Computed properties of Sc4Pd2AgIn (R-3m)

The starting structure is a calculated one from the Alexandria database (agm004799642).

Our DFT code relaxed the cell in r2SCAN, with our DFT code's soft PAW datasets, plane waves to 500 eV, Gaussian smearing of 0.1 eV. That geometry also served for the hybrid HSE06 (our DFT code). A copy was also relaxed with PBEsol (our DFT code) and the machine-learned potential SevenNet-l3i5.

Computing times, on virtual CPUs of a shared AMD EPYC server
Method | k-points | One run
r2SCAN (our DFT code) | 9×9×9 | 89 s on 1 CPU
r2SCAN (VASP) | 9×9×9 | not given
PBEsol (our DFT code) | 9×9×9 | 68 s on 1 CPU
r2SCAN+rVV10 (our DFT code) | 9×9×9 | 70 s on 1 CPU
HSE06 (our DFT code) | 9×9×9 | 46 s on 16 CPUs
SevenNet-l3i5 | n/a | under 1 s on 1 CPU
One run is the wall time to compute the 8-atom cell from scratch, at fixed geometry with those k-points, plus any analysis of its bands, orbitals and charges, which differs between methods.

HSE06 tends to make a metal's bands too wide and its moments too large, so a GGA is often nearer to measurement. The density of states is a broadened average over interpolated bands, and can be 20% or more from the value at the Fermi level itself.

data_Sc4Pd2AgIn
_symmetry_space_group_name_H-M 'R-3m'
_symmetry_Int_Tables_number 166
_cell_length_a 4.788
_cell_length_b 4.788
_cell_length_c 23.531
_cell_angle_alpha 90
_cell_angle_beta 90
_cell_angle_gamma 120
loop_
_atom_site_label
_atom_site_fract_x
_atom_site_fract_y
_atom_site_fract_z
Sc1 0 0 0.121
Sc2 0 0 0.372
Pd1 0 0 0.2449
Ag1 0 0 0
In1 0 0 0.5

Property | r2SCAN | HSE06 | PBEsol | SevenNet-l3i5
Formation energy (eV/atom) | −0.651 | n/a | −0.623 | −0.610
Volume per atom (Å³) | 19.47 | n/a | 18.94 | 19.92
Bulk modulus (GPa) | n/a | n/a | 102 | 85
Density of states at E_F (states/eV per atom) | 0.61 | 0.51 | 0.69 | n/a
Shear modulus (GPa) | n/a | n/a | 34 | 17
Debye temperature from elasticity (K) | n/a | n/a | 281 | 205
Highest phonon at Γ (cm⁻¹) | n/a | n/a | 223 | 216

It has no band gap in r2SCAN. It has none in HSE06 either.

At 0 K, PBEsol finds no imaginary vibration at the zone centre, though SevenNet-l3i5 finds it unstable, with imaginary vibration at the zone centre (down to 36i cm⁻¹).